Orthorhombic Ba2SrAu from first principles

This crystal was modelled from Ba2CaAu (Pmmn) by replacing Ca by Sr.

How was it computed?
VASP relaxed the cell in r2SCAN, with PBE PAW potentials (Sr_sv, Ba_sv_GW, Au), a 520 eV cutoff, Gaussian smearing of 0.1 eV. A copy was also relaxed with PBEsol (VASP) and the machine-learned potential PET-OMat-S.

Computing times, on virtual CPUs of a shared AMD EPYC server
Method | k-points | One run
r2SCAN (VASP) | 10×4×6 | not given
r2SCAN (GPAW) | 10×4×6 | 9.3 min on 8 CPUs
PBEsol (VASP) | 10×4×6 | not given
PET-OMat-S | n/a | under 1 s on 1 CPU
One run is the wall time to compute the 8-atom cell from scratch, at fixed geometry with those k-points, plus any analysis of its bands, orbitals and charges, which differs between methods.

A machine-learned potential finds that this structure, once disturbed, distorts and gains at least 30 meV per atom. The density of states is a broadened average over interpolated bands, and can be 20% or more from the value at the Fermi level itself.

Where are the atoms?
The crystal is orthorhombic (Pmmn). Its primitive cell in POSCAR format:
Ba2SrAu
1.0
0 0 4.278
11.7953 0 0
0 7.6216 0
Sr Ba Au
2 4 2
Direct
0.5 0.5 0.7289
0 0 0.2711
0.5 0.3234 0.2255
0 0.1766 0.7745
0.5 0.6766 0.2255
0 0.8234 0.7745
0.5 0 0.973
0 0.5 0.027

What does the calculation predict?
Property | Method and value
Formation energy (eV/atom) | r2SCAN gives −0.385, PBEsol gives −0.339, PET-OMat-S gives −0.374
Volume per atom (Å³) | r2SCAN gives 48.07, PBEsol gives 44.26, PET-OMat-S gives 48.79
Density of states at E_F (states/eV per atom) | r2SCAN gives 1.13, PBEsol gives 1.06

It has no band gap in r2SCAN.

What is known of its stability?
At 0 K, PET-OMat-S finds a vibration that is very soft or unstable.